Computed properties of RuPtZnAl (F-43m)

The starting structure is a calculated one from the Alexandria database (agm001295739).

Method
Our DFT code relaxed the cell in r2SCAN, with our DFT code's soft PAW datasets, plane waves to 500 eV, Gaussian smearing of 0.1 eV. A copy was also relaxed with the hybrid HSE06 (our DFT code).

Computing times, on virtual CPUs of a shared AMD EPYC server
Method | k-points | One run
r2SCAN (our DFT code) | 11×11×11 | 24 s on 1 CPU
revTPSS (VASP) | 11×11×11 | not given
HSE06 (our DFT code) | 9×9×9 | 26 s on 4 CPUs
HISS (our DFT code) | 9×9×9 | 25 s on 4 CPUs
PBEsol+DMFT (w2dynamics) | 18×18×18 | not given
One run is the wall time to compute the 4-atom cell from scratch, at fixed geometry with those k-points, plus any analysis of its bands, orbitals and charges, which differs between methods. DMFT's k-points and times are for primitive cells, which can have fewer atoms, and one run covers its bands and all the iterations of its loop.

The plasma energy is the unscreened one, from the bands' slopes on the Fermi surface, which was sampled on a fine grid of its own, and not on the k-mesh. It is not the plasmon's energy, which is shifted by transitions between bands. Among metals that have been measured, Drude fits to optical data mostly come within 10% of such values for simple and noble metals. They are up to about 40% lower for transition metals and their compounds, and lower still for strongly correlated ones. Spin-orbit coupling can matter with Pt: in tests on metals with 5d elements, it lowered the plasma energy by 5% typically and 17% at most. The resistivity is only the part that phonons cause in a perfect, ordered crystal, by the Boltzmann equation with harmonic phonons and no thermal expansion. In tests, half of 74 compounds measured 1.1 to 2 times r2SCAN's value, or 1.2 to 2.1 times PBEsol's, in part from their defects. A quarter measured more, carbides often several times as much, and a few about a third less than was computed. Spin-orbit coupling is left out, and can matter with Pt: in tests with Ta, W, Re, Ir and Pt, leaving it out put the resistivity 4 to 36% low. HSE06 tends to make a metal's bands too wide and its moments too large, so a GGA is often nearer to measurement.

Structure
data_RuPtZnAl
_symmetry_space_group_name_H-M 'F-43m'
_symmetry_Int_Tables_number 216
_cell_length_a 6.011
_cell_length_b 6.011
_cell_length_c 6.011
_cell_angle_alpha 90
_cell_angle_beta 90
_cell_angle_gamma 90
loop_
_atom_site_label
_atom_site_fract_x
_atom_site_fract_y
_atom_site_fract_z
Al1 0.25 0.25 0.75
Zn1 0.25 0.25 0.25
Ru1 0 0 0
Pt1 0 0 0.5

Properties
Property | Method and value
Formation energy (eV/atom) | r2SCAN gives −0.681, HSE06 gives −0.794
Volume per atom (Å³) | r2SCAN gives 13.58, HSE06 gives 13.55
Resistivity from phonons at 300 K (mean over directions), in μΩ cm | r2SCAN gives 3.52
Drude plasma energy (mean over directions), in eV | r2SCAN gives 6.13

It has no band gap in r2SCAN. It has none in HSE06 or HISS either. Local-orbital vdW-DF in the program SIESTA disagrees on the volume per atom, giving 14.63 Å³. Dynamical mean-field theory (PBEsol+DMFT in w2dynamics; U = 4.7 eV and J = 0.62 eV on Ru d) describes the paramagnet at 600 K. Such results depend on U and J. The paramagnet is a Fermi liquid. It has a mass enhancement of 1.1 and no large unscreened d moment.

Stability
At 0 K, r2SCAN finds no imaginary vibration in a supercell of 256 atoms.